Relaxed structures: Sr6AuN

One point defect at a time was put into Sr6AuN: N vacancy; Sr vacancy (9-fold site); Sr interstitial. The perfect cell has 32 atoms. Its lattice was held, and the atoms relaxed.

Sr6AuN (C2/m), relaxed in r2SCAN:
{"group": "C2/m", "cell": {"a": 7.331, "b": 12.653, "c": 7.164, "beta": 106.54}, "sites": [["Au", "2a", 0, 0, 0], ["N", "2d", 0, 0.5, 0.5], ["Sr", "4i", 0.2418, 0.5, 0.2899], ["Sr", "8j", 0.2042, 0.352, 0.7338]]}

Sr6AuN (C2/m), relaxed in PBEsol:
{"group": "C2/m", "cell": {"a": 7.245, "b": 12.346, "c": 7.067, "beta": 106.54}, "sites": [["Au", "2a", 0, 0, 0], ["N", "2d", 0, 0.5, 0.5], ["Sr", "4i", 0.2435, 0.5, 0.2891], ["Sr", "8j", 0.2035, 0.3504, 0.7336]]}

A neutral N vacancy in Sr6AuN (C2/m), 32-atom cell, relaxed in r2SCAN:
{"group": "C2/m", "cell": {"a": 17.856, "b": 12.653, "c": 14.115, "beta": 126.96}, "sites": [["Au", "4i", 0.1202, 0.5, 0.8752], ["Au", "4i", 0.1227, 0, 0.3711], ["N", "2d", 0, 0.5, 0.5], ["N", "4i", 0.2481, 0, 0.7475], ["Sr", "4i", 0.0779, 0, 0.6857], ["Sr", "4i", 0.0798, 0.5, 0.1847], ["Sr", "4i", 0.1758, 0.5, 0.5678], ["Sr", "4i", 0.187, 0, 0.0734], ["Sr", "8j", 0.0449, 0.3544, 0.6592], ["Sr", "8j", 0.0482, 0.1709, 0.1834], ["Sr", "8j", 0.2019, 0.1471, 0.5856], ["Sr", "8j", 0.2054, 0.3502, 0.0905]]}

A neutral N vacancy in Sr6AuN (C2/m), 32-atom cell, relaxed in PBEsol:
{"group": "C2/m", "cell": {"a": 17.622, "b": 12.346, "c": 13.926, "beta": 126.87}, "sites": [["Au", "4i", 0.1205, 0.5, 0.8755], ["Au", "4i", 0.1227, 0, 0.3705], ["N", "2d", 0, 0.5, 0.5], ["N", "4i", 0.2479, 0, 0.7472], ["Sr", "4i", 0.0766, 0, 0.6846], ["Sr", "4i", 0.0789, 0.5, 0.1842], ["Sr", "4i", 0.1766, 0.5, 0.5689], ["Sr", "4i", 0.1873, 0, 0.0732], ["Sr", "8j", 0.0446, 0.3525, 0.6592], ["Sr", "8j", 0.0478, 0.1715, 0.1811], ["Sr", "8j", 0.2024, 0.1488, 0.5855], ["Sr", "8j", 0.2061, 0.3487, 0.0913]]}

A neutral Sr vacancy (9-fold site) in Sr6AuN (C2/m), 32-atom cell, relaxed in r2SCAN:
31
Lattice="5.6926 6.3266 -6.878 5.6926 -6.3266 -6.878 -8.9702 -6.3266 -6.8513" pbc="T T T"
Sr 2.419 -1.865 -15.635
Sr -1.347 -8.256 -15.45
Sr -1.347 -4.397 -15.45
Au 0.495 -6.327 -13.909
Au 11.33 0 -13.739
Sr 2.011 -8.197 -11.954
Sr 2.011 -4.457 -11.954
Sr 5.82 -1.85 -11.927
Sr -1.653 -10.872 -11.823
Sr -2.046 -6.327 -11.807
Sr -1.653 -1.781 -11.823
Sr 1.681 0 -11.82
Sr 9.123 0 -11.382
N -0.371 0 -10.509
N 2.986 -6.327 -10.354
N -4.274 -6.327 -10.318
N 6.77 0 -10.226
Sr 0.811 -6.327 -8.898
Sr 4.46 0 -8.888
Sr -6.493 -6.327 -8.816
Sr -3.274 -4.462 -8.757
Sr 3.986 -4.435 -8.656
Sr 0.159 -1.758 -8.737
Sr 0.159 1.758 -8.737
Sr 3.986 4.435 -8.656
Au -1.577 -6.327 -6.907
Au 1.949 0 -6.886
Sr 3.656 -1.845 -5.078
Sr 3.656 1.845 -5.078
Sr 0.127 -4.476 -5.049
Sr -0.438 0 -4.78

A neutral Sr vacancy (9-fold site) in Sr6AuN (C2/m), 32-atom cell, relaxed in PBEsol:
31
Lattice="5.624 6.1731 -6.7828 5.624 -6.1731 -6.7828 -8.8667 -6.1731 -6.7604" pbc="T T T"
Sr 2.376 -1.84 -15.425
Sr -1.374 -8.09 -15.219
Sr -1.374 -4.256 -15.219
Au 0.538 -6.173 -13.826
Au 11.16 0 -13.528
Sr 1.985 -8.008 -11.816
Sr 1.985 -4.338 -11.816
Sr 5.776 -1.813 -11.765
Sr -1.633 -10.588 -11.663
Sr -1.986 -6.173 -11.672
Sr -1.633 -1.758 -11.663
Sr 1.668 0 -11.663
Sr 9.08 0 -11.093
N -0.37 0 -10.365
N -4.223 -6.173 -10.182
N 2.942 -6.173 -10.225
N 6.686 0 -10.075
Sr 0.768 -6.173 -8.796
Sr 4.378 0 -8.767
Sr -6.447 -6.173 -8.679
Sr -3.248 -4.333 -8.642
Sr 0.151 -1.738 -8.613
Sr 0.151 1.738 -8.613
Sr 3.913 -4.313 -8.542
Sr 3.913 4.313 -8.542
Au -1.562 -6.173 -6.813
Au 1.924 0 -6.79
Sr 0.152 -4.36 -4.982
Sr 3.625 -1.815 -5.005
Sr 3.625 1.815 -5.005
Sr -0.414 0 -4.711

A neutral Sr interstitial in Sr6AuN (C2/m), 32-atom cell, relaxed in r2SCAN:
33
Lattice="5.6926 6.3266 -6.878 5.6926 -6.3266 -6.878 -8.9702 -6.3266 -6.8513" pbc="T T T"
Sr 3.006 -6.421 -15.812
Sr -0.784 -4.872 -15.419
Sr 2.654 -1.501 -15.22
Au 0.414 -7.324 -13.714
Au 7.709 -2.738 -13.737
Sr -1.216 -10.597 -12.093
Sr -1.758 -1.684 -12.101
Sr 1.796 -4.873 -12.025
Sr 5.406 -1.519 -12.009
Sr 8.946 -0.482 -11.826
Sr -4.626 -8.636 -11.566
Sr -2.012 -6.212 -11.603
Sr 1.504 -0.428 -11.389
N -0.743 0.201 -10.533
N 3.153 -6.366 -10.324
N 6.79 0.013 -10.296
N -4.273 -6.465 -10.179
Sr -6.56 -6.865 -9.058
Sr 4.696 0.616 -9.023
Sr 1.05 -6.881 -8.896
Sr 7.14 -2.104 -8.796
Sr 0.191 1.895 -8.781
Sr 3.665 -4.351 -8.713
Sr -0.588 -3.455 -8.692
Sr 4.375 4.599 -8.658
Sr -4.11 -4.312 -8.559
Sr 1.819 -1.185 -7.297
Au 5.769 -5.836 -7.01
Au -1.943 -5.354 -6.495
Sr -2.997 -2.291 -5.084
Sr 3.681 1.599 -5.096
Sr 0.629 -4.25 -4.96
Sr -0.476 0.526 -4.759

A neutral Sr interstitial in Sr6AuN (C2/m), 32-atom cell, relaxed in PBEsol:
33
Lattice="5.624 6.1731 -6.7828 5.624 -6.1731 -6.7828 -8.8667 -6.1731 -6.7604" pbc="T T T"
Sr 2.922 -6.265 -15.634
Sr -0.826 -4.838 -15.192
Sr 2.596 -1.474 -14.994
Au 0.409 -7.339 -13.564
Au 7.638 -2.793 -13.548
Sr -1.021 -10.284 -11.982
Sr -1.764 -1.573 -12.018
Sr 1.735 -4.814 -11.902
Sr 5.338 -1.469 -11.879
Sr 8.818 -0.509 -11.652
Sr -4.469 -8.615 -11.447
Sr -1.945 -6.142 -11.433
Sr 5.142 -5.472 -11.352
Sr 1.498 -0.519 -11.154
N -0.747 0.178 -10.416
N 3.073 -6.159 -10.155
N 6.662 -0.01 -10.161
N -4.185 -6.4 -10.105
Sr -6.454 -6.746 -9.045
Sr 4.574 0.628 -8.929
Sr 1.007 -6.753 -8.754
Sr 6.938 -2.181 -8.663
Sr 0.127 1.838 -8.664
Sr 3.44 -4.139 -8.561
Sr -0.57 -3.298 -8.62
Sr 4.336 4.577 -8.507
Sr -4.084 -4.111 -8.371
Au 5.77 -5.435 -7.045
Sr 1.763 -1.009 -6.973
Au -1.935 -5.193 -6.388
Sr -2.872 -2.24 -4.995
Sr 3.795 1.571 -5.004
Sr 0.637 -4.127 -4.898
